Relaxed structures: HfSi4C5

One point defect at a time was put into HfSi4C5: Si-on-C antisite (next to 1 Hf and 3 Si); C vacancy (next to 4 Si); C interstitial. The perfect cell has 40 atoms. Its lattice was held, and the atoms relaxed.

A neutral Si-on-C antisite (next to 1 Hf and 3 Si) in HfSi4C5 (I-4), 40-atom cell, relaxed in r2SCAN:
40
Lattice="7.0757 0 4.5245 7.0757 0 -4.5245 0 7.0757 4.5245" pbc="T T T"
Si 6.429 1.315 -1.151
C 9.163 2.847 -1.244
C 10.578 0.034 -1.119
Si 6.291 4.893 -0.071
Si 11.965 0.724 0.003
Si 4.788 0.58 0.136
Si 7.989 2.233 0.114
Hf 3.515 3.514 0.055
C 5.452 6.282 0.936
C 1.59 0.866 0.969
C 8.674 0.782 1.073
C 11.33 2.044 1.198
C 7.08 3.588 1.167
C 4.333 1.99 1.315
C 9.719 5.156 1.308
Hf 7.329 6.585 1.89
Si 12.706 2.957 2.121
Hf 7.027 0.038 2.224
Si 4.249 5.7 2.238
Si 2.827 1.422 2.281
Si 9.945 1.381 2.276
Si 5.703 2.845 2.291
Si 1.37 4.275 2.285
Si 11.234 5.708 2.303
Si 8.482 4.193 2.352
C 5.119 4.354 3.236
C 9.092 2.733 3.277
C 12.064 4.307 3.254
C 3.516 7.046 3.394
C 6.293 1.548 3.545
C 0.717 5.588 3.53
C 7.905 5.513 3.62
Si 7.767 2.176 4.53
Hf 3.567 3.672 4.544
Si 6.388 4.947 4.509
Si 2.149 6.418 4.481
Si 9.239 6.387 4.577
C 7.082 3.593 5.627
C 5.46 6.198 5.587
C 9.823 5.083 5.826

A neutral Si-on-C antisite (next to 1 Hf and 3 Si) in HfSi4C5 (I-4), 40-atom cell, relaxed in PBEsol:
40
Lattice="7.066 0 4.5195 7.066 0 -4.5195 0 7.066 4.5195" pbc="T T T"
Si 6.446 1.284 -1.168
C 9.159 2.853 -1.239
C 10.563 0.038 -1.116
Si 6.271 4.882 -0.072
Si 11.948 0.726 0
Si 4.788 0.582 0.136
Si 7.983 2.243 0.12
Hf 3.5 3.509 0.064
C 5.444 6.276 0.933
C 1.593 0.867 0.968
C 8.657 0.782 1.073
C 11.311 2.043 1.193
C 7.067 3.591 1.164
C 4.332 1.988 1.312
C 9.69 5.16 1.31
Hf 7.339 6.542 1.858
Si 12.686 2.947 2.121
Hf 7.01 0.041 2.218
Si 4.248 5.694 2.238
Si 2.823 1.423 2.282
Si 9.934 1.376 2.276
Si 5.697 2.842 2.285
Si 1.365 4.276 2.285
Si 11.209 5.7 2.307
Si 8.471 4.179 2.353
C 5.113 4.346 3.233
C 9.08 2.722 3.276
C 12.035 4.29 3.255
C 3.522 7.038 3.387
C 6.285 1.547 3.541
C 0.707 5.589 3.529
C 7.895 5.504 3.615
Si 7.754 2.174 4.53
Hf 3.565 3.68 4.549
Si 6.378 4.938 4.507
Si 2.151 6.415 4.465
Si 9.226 6.381 4.571
C 7.074 3.588 5.626
C 5.447 6.18 5.585
C 9.808 5.082 5.823

A neutral C vacancy (next to 4 Si) in HfSi4C5 (I-4), 40-atom cell, relaxed in r2SCAN (doubtful):
{"group": "I-4", "cell": {"a": 10.006, "c": 9.049}, "sites": [["C", "2a", 0, 0, 0], ["C", "2c", 0, 0.5, 0.25], ["C", "2d", 0, 0.5, 0.75], ["C", "8g", 0.0812, 0.2992, 0.4836], ["C", "8g", 0.0849, 0.3048, 0.9859], ["C", "8g", 0.086, 0.8027, 0.7385], ["C", "8g", 0.0896, 0.8017, 0.2266], ["Hf", "8g", 0.2473, 0.7524, 0.3776], ["Si", "8g", 0.0466, 0.1516, 0.3586], ["Si", "8g", 0.0479, 0.1485, 0.8775], ["Si", "8g", 0.0495, 0.6481, 0.6238], ["Si", "8g", 0.05, 0.645, 0.1216]]}

A neutral C vacancy (next to 4 Si) in HfSi4C5 (I-4), 40-atom cell, relaxed in PBEsol:
{"group": "I-4", "cell": {"a": 9.993, "c": 9.039}, "sites": [["C", "2a", 0, 0, 0], ["C", "2c", 0, 0.5, 0.25], ["C", "2d", 0, 0.5, 0.75], ["C", "8g", 0.0826, 0.3008, 0.4841], ["C", "8g", 0.0849, 0.8041, 0.7365], ["C", "8g", 0.0857, 0.3044, 0.9859], ["C", "8g", 0.0894, 0.8018, 0.2283], ["Hf", "8g", 0.2482, 0.2492, 0.6235], ["Si", "8g", 0.0468, 0.153, 0.3617], ["Si", "8g", 0.0482, 0.148, 0.8771], ["Si", "8g", 0.049, 0.6455, 0.1223], ["Si", "8g", 0.0492, 0.6479, 0.6236]]}

A neutral C interstitial in HfSi4C5 (I-4), 40-atom cell, relaxed in r2SCAN:
41
Lattice="7.0757 0 4.5245 7.0757 0 -4.5245 0 7.0757 4.5245" pbc="T T T"
C 3.536 0.003 -1.168
C 10.635 0.065 -1.176
C 6.286 1.5 -1.045
C 8.868 2.819 -0.545
Si 4.943 0.653 -0.061
Si 12.016 0.737 -0.008
Hf 3.55 3.536 -0.009
Si 6.378 4.911 -0.031
Si 7.488 2.093 0.216
C 1.561 0.801 0.924
C 5.582 6.324 0.932
C 8.572 0.755 1.031
C 4.447 1.965 1.151
C 6.979 3.584 1.209
C 11.431 1.98 1.273
C 9.82 5.14 1.277
Si 2.975 1.337 2.04
Si 1.456 4.341 2.135
Si 9.919 1.399 2.232
Si 8.466 4.257 2.243
Si 4.283 5.731 2.205
Si 11.318 5.718 2.241
Hf 7.126 7.075 2.216
Si 12.798 2.831 2.265
Si 5.641 2.892 2.307
C 2.534 2.923 2.855
C 9.095 2.78 3.224
C 12.151 4.321 3.234
C 5.12 4.422 3.229
C 6.291 1.587 3.516
C 0.823 5.478 3.503
C 7.898 5.562 3.51
Si 7.798 2.183 4.472
Si 6.421 4.955 4.477
Si 2.172 6.365 4.501
Si 9.247 6.437 4.475
Hf 3.666 3.613 4.602
C 5.556 6.282 5.502
C 7.119 3.547 5.641
C 9.888 5.174 5.695
Hf 7.043 7.057 6.829

A neutral C interstitial in HfSi4C5 (I-4), 40-atom cell, relaxed in PBEsol:
41
Lattice="7.066 0 4.5195 7.066 0 -4.5195 0 7.066 4.5195" pbc="T T T"
C 3.534 0 -1.158
C 10.625 0.055 -1.173
C 6.303 1.492 -1.054
C 8.78 3.012 -0.677
Si 4.963 0.643 -0.066
Si 11.997 0.725 -0.005
Hf 3.529 3.528 0.036
Si 6.351 4.895 -0.006
Si 7.504 2.147 0.188
C 1.559 0.779 0.915
C 5.561 6.308 0.945
C 8.575 0.815 0.997
C 4.464 1.945 1.14
C 6.965 3.583 1.236
C 11.417 1.972 1.277
C 9.827 5.113 1.275
Si 2.985 1.3 2.017
Si 1.414 4.336 2.119
Si 9.913 1.4 2.241
Si 8.46 4.252 2.249
Si 4.268 5.725 2.217
Hf 7.121 7.053 2.211
Si 12.776 2.818 2.267
Si 5.627 2.875 2.318
Si 11.317 5.695 2.251
C 2.566 2.899 2.791
C 9.09 2.777 3.238
C 12.121 4.295 3.256
C 5.092 4.411 3.254
C 6.285 1.564 3.515
C 0.808 5.455 3.517
C 7.888 5.555 3.514
Si 7.788 2.169 4.472
Si 6.409 4.941 4.483
Si 2.178 6.336 4.5
Si 9.23 6.45 4.469
Hf 3.633 3.565 4.577
C 5.574 6.275 5.52
C 7.094 3.529 5.63
C 9.851 5.188 5.709
Hf 7.075 7.058 6.813
